Relaxed structures: InAlSe2

In InAlSe2, every Se atom was replaced by S or Te. Each began in the structure of InAlSe2, and the atoms and the lattice relaxed within its symmetry.

InAlSe2 (Cc), relaxed in LDA (Quantum ESPRESSO):
{"group": "Cc", "cell": {"a": 9.596, "b": 8.433, "c": 6.358, "beta": 130.16}, "sites": [["Al", "4a", 0.4311, 0.1241, 0.9928], ["In", "4a", 0.01, 0.0605, 0.0038], ["Se", "4a", 0.2062, 0.2951, 0.9308], ["Se", "4a", 0.3852, 0.1381, 0.5812]]}

InAlTe2 (Cc), relaxed in LDA (Quantum ESPRESSO):
{"group": "Cc", "cell": {"a": 10.475, "b": 8.26, "c": 6.898, "beta": 130.02}, "sites": [["Al", "4a", 0.073, 0.3776, 0.5072], ["In", "4a", 0.4676, 0.4625, 0.4919], ["Te", "4a", 0.1393, 0.3333, 0.9373], ["Te", "4a", 0.2876, 0.1757, 0.5549]]}

InAlS2 (Cc), held on the lattice of InAlSe2, relaxed in PBEsol (VASP):
{"group": "Cc", "cell": {"a": 9.698, "b": 8.676, "c": 6.439, "beta": 130.37}, "sites": [["Al", "4a", 0.43, 0.1263, 0.9942], ["In", "4a", 0.0069, 0.0944, 0.0094], ["S", "4a", 0.1991, 0.2821, 0.8943], ["S", "4a", 0.3965, 0.1113, 0.6108]]}

InAlS2 (Cc), held on the lattice of InAlSe2, relaxed in LDA (Quantum ESPRESSO):
{"group": "Cc", "cell": {"a": 9.599, "b": 8.428, "c": 6.359, "beta": 130.16}, "sites": [["Al", "4a", 0.4306, 0.1273, 0.9938], ["In", "4a", 0.0079, 0.0902, 0.0105], ["S", "4a", 0.2005, 0.2858, 0.8997], ["S", "4a", 0.3934, 0.1166, 0.6046]]}
